Crystal record: K4Au4Se7S (Imm2)

This crystal was derived from KAuSe2 (P4/mbm) by replacing 12.5% of the Se by S in an ordered pattern.

VASP relaxed the cell in HSE06, with PBE PAW potentials (S, K_sv, Se, Au), a 450 eV cutoff, Gaussian smearing of 0.02 eV, 25% exact exchange screened at 0.2 1/Å, and energies, forces and stresses corrected to twice the k-points along each axis by r2SCAN's change. A copy was also relaxed with r2SCAN (VASP) and the machine-learned potential MACE-MPA-0.

Computing times, on virtual CPUs of a shared Intel Xeon server
Method | k-points | One run
HSE06 (VASP) | 2×2×2 | 7 min on 8 CPUs
r2SCAN (VASP) | 4×4×4 | 3.7 min on 4 CPUs
SCAN (VASP) | 4×4×4 | 12 min on 2 CPUs
v2-sregTM (VASP) | 4×4×4 | 5.1 min on 2 CPUs
DD-PBE0 (VASP) | 2×2×2 | 5.7 min on 6 CPUs
MACE-MPA-0 | n/a | under 1 s on 1 CPU
One run is the wall time to compute the 16-atom cell from scratch, at fixed geometry with those k-points, plus any analysis of its bands, orbitals and charges, which differs between methods. One run of DD-PBE0 (VASP) leaves out the run for its permittivity. Semilocal runs correct the energies, forces and stresses of HSE06 (VASP) for a coarse k-mesh, and a single run's time leaves them out.

The formation energy's elemental references include the S8 molecule. The HSE06 k-mesh is coarse, which can put its gap about 0.05 eV off.

Property | HSE06 | r2SCAN | MACE-MPA-0
Band gap (eV) | 1.79 | 1.05 | n/a
Formation energy (eV/atom) | −0.634 | −0.706 | −0.597
Volume per atom (Å³) | 28.30 | 27.53 | 29.71
Harmonic-mean electron mass (m_e) | n/a | 0.660 | n/a
Harmonic-mean hole mass (m_e) | n/a | 1.70 | n/a

In HSE06 the gap is indirect; the valence edge is mainly Se p.

At 0 K, MACE-MPA-0 finds a vibration that is very soft or unstable.

The crystal is orthorhombic (Imm2). Its primitive cell in extended XYZ format, in Å:
16
Lattice="0 0 7.3325 7.8577 0.0153 3.6663 0.0153 7.8577 3.6663" pbc="T T T"
K 0.047 7.811 10.981
K 0.047 7.811 7.35
K 3.89 3.969 7.35
K 3.89 3.969 10.981
S 1.11 5.031 9.166
Se 1.189 5.11 5.499
Se 6.729 2.808 9.166
Se 6.678 2.757 5.499
Se 2.759 1.193 9.166
Se 2.757 1.188 5.499
Se 5.124 6.694 9.166
Se 5.129 6.695 12.832
Au 0.021 3.942 7.362
Au 0.021 3.942 3.637
Au 3.939 0.017 7.333
Au 3.939 0.017 3.666